Relaxed structures: AgSn5Sb4

Films of AgSn5Sb4 with (100) faces were cut to different thicknesses. Each has the bulk's composition, and bare surfaces. Indices refer to the conventional cell of the ordered crystal (Fmmm). On the tetragonal axes of the simpler crystal in which Ag and Sn aren't told apart, (100) is of the type {110}. The in-plane lattice was held at the bulk's, and all atoms relaxed.

AgSn5Sb4 (I4/mmm), relaxed in r2SCAN+D3(BJ)-ATM:
{"group": "I4/mmm", "cell": {"a": 4.275, "c": 30.097}, "sites": [["Ag", "2a", 0, 0, 0], ["Sb", "4e", 0, 0, 0.1975], ["Sb", "4e", 0, 0, 0.3989], ["Sn", "2b", 0, 0, 0.5], ["Sn", "4e", 0, 0, 0.0951], ["Sn", "4e", 0, 0, 0.2986]]}

The (100) surface of AgSn5Sb4 (I4/mmm), 6.0 Å film, relaxed in r2SCAN:
20
Lattice="6.0787 0 0 -3.0393 15.1353 0 0 0 15.9913" pbc="T T F"
Sb 0 3.006 6.208
Sb 3.039 5.988 6.244
Sb 0 9.147 6.244
Sb 3.039 12.13 6.208
Ag 3.039 0 6.575
Sn 0 0 6.673
Sn 0 6.084 6.828
Sn 3.039 9.052 6.828
Sn 3.039 2.893 6.87
Sn 0 12.243 6.87
Sn 0 2.893 9.121
Sn 3.039 12.243 9.121
Sn 3.039 6.084 9.163
Sn 0 9.052 9.163
Sn 3.039 0 9.318
Ag 0 0 9.417
Sb 0 5.988 9.747
Sb 3.039 9.147 9.747
Sb 3.039 3.006 9.783
Sb 0 12.13 9.783

The (100) surface of AgSn5Sb4 (I4/mmm), 6.0 Å film, relaxed in PBEsol:
20
Lattice="6.0215 0 0 -3.0108 14.9904 0 0 0 15.9913" pbc="T T F"
Sb 0 2.996 6.196
Sb 3.011 5.921 6.229
Sb 0 9.069 6.229
Sb 3.011 11.995 6.196
Ag 3.011 0 6.595
Sn 0 0 6.664
Sn 3.011 2.839 6.894
Sn 0 6.038 6.853
Sn 3.011 8.952 6.853
Sn 0 12.152 6.894
Sn 0 2.839 9.097
Sn 3.011 6.038 9.138
Sn 0 8.952 9.138
Sn 3.011 12.152 9.097
Sn 3.011 0 9.327
Ag 0 0 9.397
Sb 3.011 2.996 9.795
Sb 0 5.921 9.762
Sb 3.011 9.069 9.762
Sb 0 11.995 9.795

The (100) surface of AgSn5Sb4 (I4/mmm), 9.0 Å film, relaxed in r2SCAN:
30
Lattice="6.0787 0 0 -3.0393 15.1353 0 0 0 18.9825" pbc="T T F"
Sb 0 3 6.28
Sb 3.039 12.135 6.28
Sb 3.039 6.022 6.429
Sb 0 9.113 6.429
Sn 3.039 2.951 6.539
Sn 0 6.045 6.517
Sn 3.039 9.09 6.517
Sn 0 12.184 6.539
Sn 0 0 6.726
Ag 3.039 0 6.676
Ag 0 0 9.491
Sn 3.039 0 9.491
Sn 0 2.828 9.491
Sb 3.039 3.05 9.491
Sb 0 5.95 9.491
Sn 3.039 6.093 9.491
Sn 0 9.043 9.491
Sb 3.039 9.185 9.491
Sb 0 12.085 9.491
Sn 3.039 12.307 9.491
Sn 0 0 12.257
Ag 3.039 0 12.306
Sn 3.039 2.951 12.444
Sn 0 12.184 12.444
Sn 0 6.045 12.465
Sn 3.039 9.09 12.465
Sb 3.039 6.022 12.554
Sb 0 9.113 12.554
Sb 0 3 12.702
Sb 3.039 12.135 12.702

The (100) surface of AgSn5Sb4 (I4/mmm), 9.0 Å film, relaxed in PBEsol:
30
Lattice="6.0215 0 0 -3.0108 14.9904 0 0 0 18.9825" pbc="T T F"
Sb 0 3.005 6.329
Sb 3.011 11.985 6.329
Sb 3.011 5.931 6.447
Sb 0 9.059 6.447
Sn 0 6.025 6.529
Sn 3.011 8.965 6.529
Sn 3.011 2.853 6.558
Sn 0 12.137 6.558
Sn 0 0 6.74
Ag 3.011 0 6.692
Ag 0 0 9.491
Sn 3.011 0 9.491
Sn 0 2.779 9.491
Sb 3.011 3.043 9.491
Sb 0 5.88 9.491
Sn 3.011 6.057 9.491
Sn 0 8.933 9.491
Sb 3.011 9.111 9.491
Sb 0 11.947 9.491
Sn 3.011 12.211 9.491
Sn 0 0 12.243
Ag 3.011 0 12.291
Sn 3.011 2.853 12.425
Sn 0 12.137 12.425
Sb 3.011 5.931 12.535
Sn 0 6.025 12.454
Sn 3.011 8.965 12.454
Sb 0 9.059 12.535
Sb 0 3.005 12.654
Sb 3.011 11.985 12.654

The (100) surface of AgSn5Sb4 (I4/mmm), 12.0 Å film, relaxed in r2SCAN:
40
Lattice="6.0787 0 0 -3.0393 15.1353 0 0 0 21.9738" pbc="T T F"
Sb 0 2.87 5.882
Sb 3.039 5.979 5.887
Sb 0 9.156 5.887
Sb 3.039 12.265 5.882
Sn 3.039 2.916 6.527
Sn 0 6.075 6.468
Sn 3.039 9.06 6.468
Sn 0 12.219 6.527
Sn 0 0 6.75
Ag 3.039 0 6.832
Sn 3.039 6.08 8.843
Sn 0 9.055 8.843
Sn 0 2.916 8.862
Sn 3.039 12.22 8.862
Sb 3.039 3.054 9.43
Sb 0 5.979 9.394
Sb 3.039 9.156 9.394
Sb 0 12.081 9.43
Ag 0 0 9.514
Sn 3.039 0 9.661
Sn 0 0 12.313
Ag 3.039 0 12.46
Sb 0 3.054 12.544
Sb 3.039 12.081 12.544
Sb 3.039 5.979 12.58
Sb 0 9.156 12.58
Sn 3.039 2.916 13.111
Sn 0 6.08 13.131
Sn 3.039 9.055 13.131
Sn 0 12.22 13.111
Ag 0 0 15.142
Sn 3.039 0 15.224
Sn 0 2.916 15.447
Sn 3.039 12.219 15.447
Sn 3.039 6.075 15.506
Sn 0 9.06 15.506
Sb 3.039 2.87 16.091
Sb 0 5.979 16.087
Sb 3.039 9.156 16.087
Sb 0 12.265 16.091

The (100) surface of AgSn5Sb4 (I4/mmm), 12.0 Å film, relaxed in PBEsol:
40
Lattice="6.0215 0 0 -3.0108 14.9904 0 0 0 21.9738" pbc="T T F"
Sb 0 2.927 5.978
Sb 3.011 5.927 5.991
Sb 0 9.064 5.991
Sb 3.011 12.064 5.978
Sn 0 6.012 6.615
Sn 3.011 8.979 6.615
Sn 3.011 2.875 6.664
Sn 0 12.115 6.664
Sn 0 0 6.76
Ag 3.011 0 6.876
Sn 3.011 6.068 8.945
Sn 0 8.923 8.945
Sn 0 2.833 8.95
Sn 3.011 12.158 8.95
Ag 0 0 9.517
Sb 0 5.889 9.547
Sb 3.011 9.101 9.547
Sb 3.011 3.056 9.567
Sb 0 11.934 9.567
Sn 3.011 0 9.673
Sn 0 0 12.301
Sb 0 3.056 12.406
Sb 3.011 5.889 12.426
Sb 0 9.101 12.426
Sb 3.011 11.934 12.406
Ag 3.011 0 12.457
Sn 3.011 2.833 13.024
Sn 0 6.068 13.028
Sn 3.011 8.923 13.028
Sn 0 12.158 13.024
Ag 0 0 15.097
Sn 3.011 0 15.214
Sn 0 2.875 15.31
Sn 3.011 12.115 15.31
Sn 3.011 6.012 15.359
Sn 0 8.979 15.359
Sb 3.011 2.927 15.995
Sb 0 5.927 15.983
Sb 3.011 9.064 15.983
Sb 0 12.064 15.995

The (100) surface of AgSn5Sb4 (I4/mmm), 12.0 Å film, relaxed in r2SCAN+D3(BJ)-ATM:
40
Lattice="6.0473 0 0 -3.0237 15.0468 0 0 0 21.9738" pbc="T T F"
Sb 0 2.888 5.925
Sb 3.024 12.158 5.925
Sb 3.024 5.951 5.952
Sb 0 9.095 5.952
Sn 0 6.03 6.53
Sn 3.024 9.017 6.53
Sn 3.024 2.898 6.573
Sn 0 12.149 6.573
Sn 0 0 6.754
Ag 3.024 0 6.856
Sn 0 2.883 8.908
Sn 3.024 6.054 8.914
Sn 0 8.993 8.914
Sn 3.024 12.164 8.908
Ag 0 0 9.51
Sb 3.024 3.039 9.472
Sb 0 5.938 9.452
Sb 3.024 9.109 9.452
Sb 0 12.008 9.472
Sn 3.024 0 9.679
Sn 0 0 12.294
Ag 3.024 0 12.463
Sb 0 3.039 12.502
Sb 3.024 5.938 12.521
Sb 0 9.109 12.521
Sb 3.024 12.008 12.502
Sn 3.024 2.883 13.066
Sn 0 6.054 13.06
Sn 3.024 8.993 13.06
Sn 0 12.164 13.066
Ag 0 0 15.117
Sn 3.024 0 15.22
Sn 0 2.898 15.401
Sn 3.024 6.03 15.444
Sn 0 9.017 15.444
Sn 3.024 12.149 15.401
Sb 3.024 2.888 16.049
Sb 0 5.951 16.022
Sb 3.024 9.095 16.022
Sb 0 12.158 16.049
